Relaxed structures: GeSe

In GeSe, a fraction x of the Se atoms was replaced by S. Every composition used one cell of 8 atoms with 4 of these sites, and the atoms and the lattice relaxed.

GeSe (Pnma), relaxed in LDA (VASP) (doubtful: it relaxed to a cell whose proportions differ from the given one's by over 8%):
{"group": "Pnma", "cell": {"a": 10.67, "b": 3.852, "c": 4.184}, "sites": [["Ge", "4c", 0.1197, 0.25, 0.104], ["Se", "4c", 0.1426, 0.75, 0.5116]]}

Ge2SeS (Pmc21), relaxed in LDA (VASP) (doubtful: it relaxed to a cell whose proportions differ from the given one's by over 8%):
{"group": "Pmc2_1", "cell": {"a": 3.75, "b": 4.166, "c": 10.437}, "sites": [["Ge", "2a", 0, 0.16, 0.6222], ["Ge", "2b", 0.5, 0.3847, 0.3853], ["S", "2a", 0, 0.24, 0.8514], ["Se", "2b", 0.5, 0.2554, 0.1411]]}

Ge4SeS3 (Pm), relaxed in r2SCAN+rVV10 (our DFT code):
{"group": "Pm", "cell": {"a": 4.46, "b": 3.658, "c": 10.656, "beta": 90.17}, "sites": [["Ge", "1a", 0.6375, 0, 0.6173], ["Ge", "1a", 0.8687, 0, 0.1287], ["Ge", "1b", 0.106, 0.5, 0.8708], ["Ge", "1b", 0.372, 0.5, 0.3773], ["S", "1a", 0.0171, 0, 0.349], ["S", "1b", 0.5145, 0.5, 0.1576], ["S", "1b", 0.9911, 0.5, 0.6478], ["Se", "1a", 0.4931, 0, 0.8514]]}

Ge4SeS3 (Pm), relaxed in rVV10 (our DFT code):
{"group": "Pm", "cell": {"a": 4.458, "b": 3.778, "c": 10.879, "beta": 90.25}, "sites": [["Ge", "1a", 0.6469, 0, 0.6172], ["Ge", "1a", 0.8598, 0, 0.1294], ["Ge", "1b", 0.1136, 0.5, 0.8706], ["Ge", "1b", 0.3645, 0.5, 0.3763], ["S", "1a", 0.0016, 0, 0.3512], ["S", "1b", 0.0071, 0.5, 0.6467], ["S", "1b", 0.4973, 0.5, 0.1554], ["Se", "1a", 0.5092, 0, 0.8532]]}
